Relaxed structures: SrY2F8

In SrY2F8, one F atom in 24 (site 3 of 4) was replaced by O, S or Cl. All runs used one cell of 33 atoms, in which the atoms and the lattice relaxed.

SrY2F8 (C2), relaxed in r2SCAN+D3(BJ):
{"group": "C2", "cell": {"a": 13.082, "b": 4.193, "c": 5.564, "beta": 112.64}, "sites": [["F", "4c", 0.013, 0.4812, 0.2729], ["F", "4c", 0.098, 0.9869, 0.6787], ["F", "4c", 0.1883, 0.8224, 0.358], ["F", "4c", 0.1965, 0.3162, 0.0723], ["Sr", "2a", 0, 0.9962, 0], ["Y", "4c", 0.1596, 0.5027, 0.6697]]}

O substituting for F (site 3 of 4) in SrY2F8 (C2), 1 in 24, spin-polarized, relaxed in HSE06:
33
Lattice="2.1354 -4.2187 -5.1575 -4.4142 2.1031 -5.1859 6.6233 6.3983 0.0073" pbc="T T T"
Y 1.514 2.18 -8.632
F 2.327 4.237 -8.61
F -0.529 1.363 -8.495
F 0.339 -0.867 -7.084
F 0.434 3.457 -7.013
Y -1.625 0.054 -6.886
Y 4.978 2.183 -6.862
F 4.246 4.257 -6.857
F 4.172 -0.007 -6.815
F 2.614 2.112 -6.56
F 2.629 6.329 -6.592
F -0.219 1.267 -5.558
F 6.31 3.455 -5.484
F -0.231 5.534 -5.526
Sr 2.161 0.026 -5.182
Sr 8.715 2.192 -5.174
Sr 2.172 4.287 -5.185
F -1.887 3.466 -4.851
F 4.632 1.343 -4.792
F 4.619 5.646 -4.792
F 1.721 -2.163 -3.758
F 1.757 2.073 -3.767
F 1.732 6.289 -3.762
F 0.147 -0.037 -3.47
Y -0.607 2.164 -3.502
Y 5.948 4.319 -3.451
O -2.684 1.27 -3.387
F 0.165 4.226 -3.424
F 3.912 3.506 -3.337
F 4.866 5.564 -1.818
F 2 -0.012 -1.652
Y 2.833 2.177 -1.707
F 0.442 2.084 -1.415

O substituting for F (site 3 of 4) in SrY2F8 (C2), 1 in 24, spin-polarized, relaxed in PBEsol:
33
Lattice="2.1198 -4.1877 -5.085 -4.3969 2.1051 -5.1336 6.5684 6.3465 0.0083" pbc="T T T"
Y 1.488 2.175 -8.528
F 2.309 4.222 -8.506
F -0.551 1.369 -8.405
F 0.333 -0.854 -6.987
F 0.423 3.457 -6.928
Y -1.625 0.071 -6.811
Y 4.943 2.167 -6.782
F 4.212 4.242 -6.774
F 4.12 -0.004 -6.73
F 2.585 2.109 -6.474
F 2.594 6.284 -6.508
F -0.217 1.285 -5.521
F -0.251 5.512 -5.484
F 6.245 3.453 -5.413
Sr 2.139 0.022 -5.124
Sr 8.675 2.16 -5.073
Sr 2.131 4.251 -5.12
F -1.921 3.449 -4.786
F 4.585 1.342 -4.713
F 4.527 5.659 -4.695
F 1.711 -2.146 -3.712
F 1.738 2.059 -3.734
F 1.696 6.253 -3.734
F 0.157 -0.044 -3.458
Y -0.621 2.138 -3.466
O -2.664 1.234 -3.364
F 0.154 4.197 -3.4
Y 5.899 4.279 -3.389
F 3.86 3.498 -3.304
F 4.851 5.53 -1.763
Y 2.799 2.156 -1.69
F 1.97 -0.012 -1.642
F 0.428 2.063 -1.397

O substituting for F (site 3 of 4) in SrY2F8 (C2), 1 in 24, spin-polarized, relaxed in r2SCAN:
33
Lattice="2.1226 -4.2205 -5.0989 -4.4194 2.1097 -5.1448 6.6054 6.3965 0.02" pbc="T T T"
Y 1.49 2.182 -8.538
F 2.301 4.248 -8.503
F -0.556 1.36 -8.425
F 0.333 -0.869 -6.988
F 0.417 3.453 -6.924
Y -1.638 0.06 -6.828
Y 4.953 2.177 -6.79
F 4.23 4.267 -6.8
F 4.145 -0.003 -6.748
F 2.599 2.121 -6.481
F 2.613 6.335 -6.51
F -0.223 1.278 -5.524
F -0.245 5.54 -5.49
F 6.286 3.455 -5.428
Sr 2.139 0.02 -5.134
Sr 8.691 2.183 -5.096
Sr 2.152 4.283 -5.13
F -1.921 3.475 -4.786
F 4.597 1.346 -4.715
F 4.574 5.657 -4.712
F 1.703 -2.156 -3.728
F 1.74 2.081 -3.742
F 1.706 6.303 -3.738
Y -0.614 2.164 -3.468
F 0.143 -0.032 -3.432
O -2.677 1.249 -3.374
F 0.156 4.236 -3.383
Y 5.928 4.315 -3.396
F 3.888 3.501 -3.307
F 4.857 5.55 -1.767
Y 2.817 2.173 -1.691
F 1.99 -0.006 -1.642
F 0.442 2.086 -1.394

O substituting for F (site 3 of 4) in SrY2F8 (C2), 1 in 24, spin-polarized, relaxed in r2SCAN+D3(BJ):
33
Lattice="2.1151 -4.213 -5.0714 -4.4139 2.1068 -5.122 6.5898 6.3833 0.0246" pbc="T T T"
Y 1.479 2.177 -8.493
F 2.29 4.24 -8.456
F -0.565 1.359 -8.387
F 0.333 -0.865 -6.943
F 0.413 3.447 -6.884
Y -1.639 0.059 -6.796
Y 4.937 2.17 -6.753
F 4.216 4.259 -6.767
F 4.129 -0.004 -6.711
F 2.602 6.322 -6.472
F 2.588 2.116 -6.444
F -0.223 1.28 -5.502
F -0.248 5.532 -5.468
F 6.271 3.45 -5.402
Sr 2.128 0.017 -5.108
Sr 8.67 2.174 -5.062
Sr 2.144 4.272 -5.103
F -1.929 3.472 -4.755
F 4.578 1.348 -4.681
F 4.555 5.648 -4.679
F 1.697 -2.152 -3.712
F 1.733 2.076 -3.726
F 1.698 6.293 -3.723
F 0.141 -0.032 -3.414
O -2.673 1.243 -3.365
Y -0.615 2.158 -3.45
F 0.155 4.228 -3.366
Y 5.912 4.303 -3.372
F 3.873 3.495 -3.292
Y 2.808 2.166 -1.682
F 4.847 5.539 -1.749
F 1.983 -0.007 -1.632
F 0.439 2.079 -1.385

S substituting for F (site 3 of 4) in SrY2F8 (C2), 1 in 24, spin-polarized, relaxed in HSE06:
33
Lattice="2.2026 -4.1584 -5.2068 -4.3854 2.0242 -5.1267 7.0681 6.6844 -0.1946" pbc="T T T"
F 4.077 2.113 -8.926
F -0.265 1.287 -8.66
Y 1.824 2.322 -8.67
F 2.404 4.55 -8.218
F 2.254 0.267 -8.08
F 0.399 -1.123 -7.104
F 4.73 4.483 -7.058
Y -1.435 0.087 -6.991
F 4.59 0.199 -6.968
Y 5.293 2.348 -6.971
F 0.618 3.283 -7.045
F 3.243 6.724 -6.771
F 3.022 2.392 -6.546
F 0.065 1.078 -5.523
F 6.707 3.448 -5.541
Sr 2.642 4.626 -5.521
F 0.178 5.476 -5.512
Sr 2.491 0.213 -5.378
F 5.339 5.854 -5.129
F -1.396 3.55 -5.002
F 4.947 1.468 -4.891
F 1.656 -2.016 -3.895
F 1.932 2.286 -3.884
S -2.796 1.165 -3.722
Y -0.351 2.329 -3.573
F 4.252 3.764 -3.62
Y 6.362 4.629 -3.623
F -0.049 0.158 -3.022
F 2.324 0.163 -1.926
Y 3.147 2.335 -1.89
F 5.119 5.578 -1.936
F 0.767 2.289 -1.456
Sr -0.208 0.265 -0.549

S substituting for F (site 3 of 4) in SrY2F8 (C2), 1 in 24, spin-polarized, relaxed in PBEsol:
33
Lattice="2.1781 -4.1411 -5.1229 -4.3702 2.0277 -5.0679 6.9908 6.6328 -0.1721" pbc="T T T"
F 4.015 2.108 -8.807
F -0.289 1.29 -8.536
Y 1.775 2.315 -8.533
F 2.354 4.525 -8.085
F 2.209 0.268 -7.941
F 0.37 -1.132 -6.995
F 4.67 4.467 -6.983
Y -1.452 0.092 -6.908
F 4.52 0.196 -6.852
Y 5.229 2.332 -6.859
F 0.595 3.266 -6.886
F 3.182 6.682 -6.662
F 2.975 2.38 -6.445
F 0.038 1.063 -5.462
F 6.626 3.432 -5.447
Sr 2.585 4.592 -5.431
F 0.134 5.452 -5.433
Sr 2.453 0.207 -5.291
F 5.202 5.798 -5.026
F -1.458 3.543 -4.924
F 4.857 1.464 -4.78
F 1.648 -2.007 -3.852
F 1.904 2.289 -3.856
S -2.755 1.129 -3.691
Y -0.365 2.322 -3.534
F 4.195 3.724 -3.536
Y 6.291 4.593 -3.544
F -0.036 0.145 -2.998
F 2.287 0.166 -1.909
Y 3.111 2.321 -1.866
F 5.069 5.53 -1.86
F 0.749 2.276 -1.443
Sr -0.184 0.259 -0.527

S substituting for F (site 3 of 4) in SrY2F8 (C2), 1 in 24, spin-polarized, relaxed in r2SCAN:
33
Lattice="2.1851 -4.1753 -5.1319 -4.4079 2.0371 -5.0809 7.0228 6.6628 -0.1484" pbc="T T T"
F 4.019 2.112 -8.819
F -0.292 1.258 -8.534
Y 1.764 2.31 -8.541
F 2.362 4.526 -8.109
F 2.234 0.25 -7.976
F 0.393 -1.127 -6.954
Y -1.47 0.078 -6.909
F 4.531 0.18 -6.854
F 0.587 3.287 -6.887
F 4.657 4.475 -6.947
Y 5.223 2.325 -6.846
F 3.172 6.705 -6.647
F 2.961 2.36 -6.452
F 0.02 1.088 -5.471
F 6.634 3.431 -5.443
Sr 2.561 4.585 -5.418
F 0.113 5.495 -5.447
Sr 2.43 0.172 -5.281
F 5.24 5.823 -5.006
F -1.465 3.563 -4.933
F 4.846 1.453 -4.761
F 1.653 -2.03 -3.861
F 1.907 2.314 -3.87
S -2.786 1.173 -3.678
Y -0.366 2.338 -3.535
F 4.214 3.727 -3.527
Y 6.318 4.605 -3.53
F -0.029 0.141 -3.015
F 2.305 0.159 -1.927
Y 3.125 2.331 -1.871
F 5.074 5.56 -1.86
F 0.76 2.276 -1.445
Sr -0.209 0.253 -0.527

S substituting for F (site 3 of 4) in SrY2F8 (C2), 1 in 24, spin-polarized, relaxed in r2SCAN+D3(BJ):
33
Lattice="2.1732 -4.174 -5.0953 -4.4087 2.0358 -5.0547 6.9971 6.6454 -0.1295" pbc="T T T"
F 3.991 2.116 -8.765
F -0.302 1.246 -8.48
Y 1.739 2.301 -8.478
F 2.342 4.51 -8.053
F 2.224 0.243 -7.925
F 0.385 -1.13 -6.895
Y -1.481 0.072 -6.866
F 4.625 4.466 -6.895
F 4.503 0.174 -6.798
Y 5.19 2.315 -6.788
F 0.572 3.28 -6.821
F 3.141 6.686 -6.585
F 2.934 2.347 -6.403
F 0.009 1.084 -5.442
F 6.598 3.422 -5.396
Sr 2.531 4.565 -5.367
F 0.093 5.486 -5.412
Sr 2.407 0.16 -5.233
F 5.198 5.803 -4.95
F -1.488 3.554 -4.898
F 4.805 1.448 -4.704
F 1.895 2.316 -3.852
F 1.647 -2.033 -3.838
S -2.778 1.171 -3.659
Y -0.371 2.334 -3.513
F 4.193 3.713 -3.491
Y 6.292 4.59 -3.488
F -0.026 0.135 -3.001
F 2.297 0.157 -1.925
Y 3.111 2.324 -1.857
F 5.049 5.546 -1.825
F 0.754 2.267 -1.431
Sr -0.212 0.246 -0.512

Cl substituting for F (site 3 of 4) in SrY2F8 (C2), 1 in 24, relaxed in HSE06:
33
Lattice="2.2881 -4.1089 -5.1915 -4.5608 2.0082 -5.1166 7.1675 6.4294 -0.1307" pbc="T T T"
F 4.195 2.171 -8.91
Cl -0.798 -2.329 -8.658
Y 1.828 2.172 -8.662
F -0.036 0.926 -8.583
F 0.703 3.395 -7.111
F 4.662 0.1 -6.993
F 0.895 -1.02 -6.861
Y -1.206 -0.111 -6.917
Y 5.163 2.289 -6.851
F 4.389 4.356 -6.693
F 2.881 2.103 -6.565
F 2.571 6.353 -6.575
Sr 8.846 2.463 -5.618
F 6.591 3.559 -5.636
F -0.019 5.507 -5.534
F 0.195 0.993 -5.439
Sr 2.593 -0.035 -5.156
Sr 2.354 4.336 -5.242
F -1.24 3.221 -5.103
F 5.442 5.875 -4.971
F 4.88 1.273 -4.82
F 1.55 -1.955 -3.853
F 1.982 2.092 -3.824
F 7.135 2.257 -3.623
F 4.302 3.541 -3.574
Y -0.306 2.165 -3.496
Y 6.343 4.451 -3.524
F 0.384 4.207 -3.336
F -0.119 0.116 -2.802
F 2.656 -0.063 -2.168
F 4.863 5.624 -2.067
Y 3.225 2.203 -1.88
F 0.938 2.04 -1.31

Cl substituting for F (site 3 of 4) in SrY2F8 (C2), 1 in 24, relaxed in PBEsol:
33
Lattice="2.1542 -4.1255 -5.1486 -4.4351 2.0225 -5.142 6.9152 6.4836 -0.0782" pbc="T T T"
F 4.046 2.114 -8.844
F 2.503 4.275 -8.694
Cl -0.833 -2.462 -8.601
Y 1.701 2.2 -8.637
F -0.306 1.194 -8.5
F 0.636 3.44 -7.049
F 0.652 -0.812 -6.907
Y -1.459 -0.055 -6.924
F -2.162 1.993 -6.928
F 4.384 0.067 -6.812
Y 4.997 2.253 -6.788
F 4.21 4.277 -6.621
F 2.765 6.409 -6.624
F 2.712 2.096 -6.539
F 6.471 3.533 -5.599
F 0.026 5.556 -5.547
F -0.005 1.16 -5.443
Sr 2.354 0.024 -5.193
Sr 2.263 4.35 -5.215
F -1.431 3.476 -4.967
F 5.172 5.8 -4.925
F 4.709 1.365 -4.756
F 1.595 -1.989 -3.805
F 1.906 2.062 -3.795
Y -0.389 2.221 -3.515
F 4.113 3.567 -3.481
Y 6.165 4.436 -3.515
F 0.389 4.232 -3.372
F -0.075 0.101 -2.973
F 4.826 5.565 -1.996
Y 3.06 2.205 -1.823
F 0.717 2.101 -1.39
Sr 6.55 6.575 -0.502

Cl substituting for F (site 3 of 4) in SrY2F8 (C2), 1 in 24, relaxed in r2SCAN:
33
Lattice="2.1649 -4.1545 -5.1511 -4.469 2.0387 -5.1511 6.9476 6.516 -0.0685" pbc="T T T"
F 4.042 2.131 -8.851
F 2.493 4.301 -8.685
Cl -0.831 -2.493 -8.63
Y 1.692 2.207 -8.635
F -0.308 1.167 -8.518
F 0.622 3.448 -7.048
F 0.642 -0.841 -6.892
Y -1.482 -0.052 -6.926
F 4.408 0.071 -6.825
Y 5.011 2.261 -6.788
F 4.225 4.302 -6.633
F 2.789 6.457 -6.618
F 2.719 2.11 -6.533
F 6.481 3.542 -5.59
F 0.015 5.593 -5.556
F -0.027 1.162 -5.455
Sr 2.358 0.021 -5.182
Sr 2.269 4.375 -5.213
F -1.424 3.494 -4.98
F 5.181 5.814 -4.914
F 4.716 1.359 -4.744
F 1.598 -2.013 -3.81
F 1.902 2.097 -3.808
Y -0.393 2.239 -3.511
F 4.134 3.577 -3.48
Y 6.194 4.458 -3.501
F 0.37 4.267 -3.351
F -0.07 0.104 -2.981
F 4.844 5.593 -1.986
F 2.302 -0.015 -1.83
Y 3.076 2.223 -1.829
F 0.729 2.115 -1.386
Sr 6.565 6.613 -0.479

Cl substituting for F (site 3 of 4) in SrY2F8 (C2), 1 in 24, relaxed in r2SCAN+D3(BJ):
33
Lattice="2.23 -4.1354 -5.101 -4.5109 2.0295 -5.063 7.0195 6.4407 -0.0896" pbc="T T T"
F 4.081 2.162 -8.769
F 2.498 4.268 -8.577
Cl -0.789 -2.429 -8.527
F -0.154 0.965 -8.487
Y 1.737 2.164 -8.512
F 0.653 3.409 -6.958
Y -1.357 -0.095 -6.847
F 4.511 0.08 -6.816
F 0.773 -0.949 -6.747
Y 5.054 2.263 -6.712
F 4.275 4.323 -6.588
F 2.673 6.402 -6.467
F 2.781 2.094 -6.437
Sr 8.729 2.418 -5.499
F 6.497 3.542 -5.524
F -0.019 5.549 -5.483
F 0.058 1.067 -5.393
Sr 2.474 -0.024 -5.058
Sr 2.283 4.346 -5.146
F -1.328 3.322 -4.99
F 5.246 5.817 -4.847
F 4.745 1.295 -4.676
F 1.917 2.115 -3.793
F 1.605 -2.025 -3.731
F 4.186 3.546 -3.493
Y -0.352 2.189 -3.442
Y 6.235 4.432 -3.437
F 0.364 4.232 -3.287
F -0.068 0.094 -2.848
F 2.522 -0.017 -2.103
F 4.819 5.585 -1.976
Y 3.137 2.209 -1.847
F 0.83 2.051 -1.309
